Relaxed structures: SrIrZn2

In SrIrZn2, one Ir atom in 8 was replaced by Mn or Pt. All runs used one cell of 32 atoms, in which the atoms and the lattice relaxed.

SrIrZn2 (R3m), relaxed in PBEsol:
{"group": "R3m", "cell": {"a": 4.336, "c": 15.875}, "sites": [["Ir", "3a", 0, 0, 0.1913], ["Sr", "3a", 0, 0, 0.0003], ["Zn", "3a", 0, 0, 0.5218], ["Zn", "3a", 0, 0, 0.8122]]}

SrIrZn2 (R3m), relaxed in HSE06:
{"group": "R3m", "cell": {"a": 4.395, "c": 16.138}, "sites": [["Ir", "3a", 0, 0, 0.1896], ["Sr", "3a", 0, 0, 0.0004], ["Zn", "3a", 0, 0, 0.5216], ["Zn", "3a", 0, 0, 0.8139]]}

Mn substituting for Ir in SrIrZn2 (R3m), 1 in 8, spin-polarized, relaxed in PBEsol:
{"group": "R3m", "cell": {"a": 8.668, "c": 31.889}, "sites": [["Ir", "3a", 0, 0, 0.0957], ["Ir", "9b", 0.0004, 0.5002, 0.0965], ["Ir", "9b", 0.1671, 0.3341, 0.9293], ["Mn", "3a", 0, 0, 0.5979], ["Sr", "3a", 0, 0, 0.4989], ["Sr", "3a", 0, 0, 0.9999], ["Sr", "9b", 0.0004, 0.5002, 0.5003], ["Sr", "9b", 0.0121, 0.506, 0.0018], ["Zn", "3a", 0, 0, 0.2604], ["Zn", "3a", 0, 0, 0.4059], ["Zn", "3a", 0, 0, 0.7602], ["Zn", "3a", 0, 0, 0.9064], ["Zn", "9b", 0.0003, 0.5002, 0.406], ["Zn", "9b", 0.0004, 0.5002, 0.2576], ["Zn", "9b", 0.0006, 0.5003, 0.761], ["Zn", "9b", 0.1669, 0.3338, 0.2398]]}

Mn substituting for Ir in SrIrZn2 (R3m), 1 in 8, spin-polarized, relaxed in r2SCAN:
{"group": "R3m", "cell": {"a": 8.725, "c": 32.384}, "sites": [["Ir", "3a", 0, 0, 0.0948], ["Ir", "9b", 0.0003, 0.5002, 0.096], ["Ir", "9b", 0.1674, 0.3348, 0.9287], ["Mn", "3a", 0, 0, 0.5988], ["Sr", "3a", 0, 0, 0.4984], ["Sr", "3a", 0, 0, 0.9997], ["Sr", "9b", 0.0003, 0.5002, 0.5002], ["Sr", "9b", 0.0142, 0.5071, 0.0022], ["Zn", "3a", 0, 0, 0.2613], ["Zn", "3a", 0, 0, 0.4064], ["Zn", "3a", 0, 0, 0.7604], ["Zn", "3a", 0, 0, 0.9069], ["Zn", "9b", 0.0004, 0.5002, 0.4068], ["Zn", "9b", 0.0006, 0.5003, 0.7608], ["Zn", "9b", 0.0019, 0.501, 0.907], ["Zn", "9b", 0.1677, 0.3355, 0.5902]]}

Mn substituting for Ir in SrIrZn2 (R3m), 1 in 8, spin-polarized, relaxed in HSE06:
{"group": "R3m", "cell": {"a": 8.81, "c": 32.547}, "sites": [["Ir", "3a", 0, 0, 0.0938], ["Ir", "9b", 0.0006, 0.5003, 0.0957], ["Ir", "9b", 0.1676, 0.3351, 0.9283], ["Mn", "3a", 0, 0, 0.6004], ["Sr", "3a", 0, 0, 0.4979], ["Sr", "3a", 0, 0, 0.9993], ["Sr", "9b", 0.0004, 0.5002, 0.5001], ["Sr", "9b", 0.0144, 0.5072, 0.0026], ["Zn", "3a", 0, 0, 0.2637], ["Zn", "3a", 0, 0, 0.4068], ["Zn", "3a", 0, 0, 0.7608], ["Zn", "3a", 0, 0, 0.9063], ["Zn", "9b", 0.0007, 0.5004, 0.407], ["Zn", "9b", 0.0008, 0.5004, 0.7608], ["Zn", "9b", 0.0066, 0.5033, 0.9071], ["Zn", "9b", 0.1696, 0.3392, 0.5895]]}

Pt substituting for Ir in SrIrZn2 (R3m), 1 in 8, relaxed in PBEsol:
{"group": "R3m", "cell": {"a": 8.68, "c": 31.803}, "sites": [["Ir", "3a", 0, 0, 0.9046], ["Ir", "9b", 0.1667, 0.3334, 0.7378], ["Ir", "9b", 0.1668, 0.3336, 0.2374], ["Pt", "3a", 0, 0, 0.4028], ["Sr", "3a", 0, 0, 0], ["Sr", "3a", 0, 0, 0.5002], ["Sr", "9b", 0.0002, 0.5001, 0.5001], ["Sr", "9b", 0.1681, 0.3361, 0.3327], ["Zn", "3a", 0, 0, 0.0943], ["Zn", "3a", 0, 0, 0.2396], ["Zn", "3a", 0, 0, 0.5939], ["Zn", "3a", 0, 0, 0.7371], ["Zn", "9b", 0.0015, 0.5007, 0.7399], ["Zn", "9b", 0.1667, 0.3335, 0.5727], ["Zn", "9b", 0.1668, 0.3335, 0.9274], ["Zn", "9b", 0.1685, 0.337, 0.4271]]}

Pt substituting for Ir in SrIrZn2 (R3m), 1 in 8, relaxed in r2SCAN:
{"group": "R3m", "cell": {"a": 8.723, "c": 32.231}, "sites": [["Ir", "3a", 0, 0, 0.0947], ["Ir", "9b", 0, 0.5, 0.5949], ["Ir", "9b", 0.0002, 0.5001, 0.0953], ["Pt", "3a", 0, 0, 0.597], ["Sr", "3a", 0, 0, 0.4999], ["Sr", "3a", 0, 0, 0.9999], ["Sr", "9b", 0.0025, 0.5013, 0.0007], ["Sr", "9b", 0.1668, 0.3335, 0.8332], ["Zn", "3a", 0, 0, 0.2629], ["Zn", "3a", 0, 0, 0.4068], ["Zn", "3a", 0, 0, 0.7603], ["Zn", "3a", 0, 0, 0.9062], ["Zn", "9b", 0.0001, 0.5001, 0.7606], ["Zn", "9b", 0.0001, 0.5001, 0.4065], ["Zn", "9b", 0.0039, 0.5019, 0.9068], ["Zn", "9b", 0.1675, 0.335, 0.5934]]}

Pt substituting for Ir in SrIrZn2 (R3m), 1 in 8, relaxed in HSE06:
{"group": "R3m", "cell": {"a": 8.796, "c": 32.344}, "sites": [["Ir", "3a", 0, 0, 0.0943], ["Ir", "9b", 0.0001, 0.5, 0.5945], ["Ir", "9b", 0.0003, 0.5001, 0.095], ["Pt", "3a", 0, 0, 0.5965], ["Sr", "3a", 0, 0, 0.4996], ["Sr", "3a", 0, 0, 0.9999], ["Sr", "9b", 0.0027, 0.5014, 0.0009], ["Sr", "9b", 0.1667, 0.3335, 0.8331], ["Zn", "3a", 0, 0, 0.2633], ["Zn", "3a", 0, 0, 0.4069], ["Zn", "3a", 0, 0, 0.7605], ["Zn", "3a", 0, 0, 0.9062], ["Zn", "9b", 0.0001, 0.5, 0.4067], ["Zn", "9b", 0.0001, 0.5001, 0.7608], ["Zn", "9b", 0.0047, 0.5024, 0.9071], ["Zn", "9b", 0.1677, 0.3353, 0.5935]]}
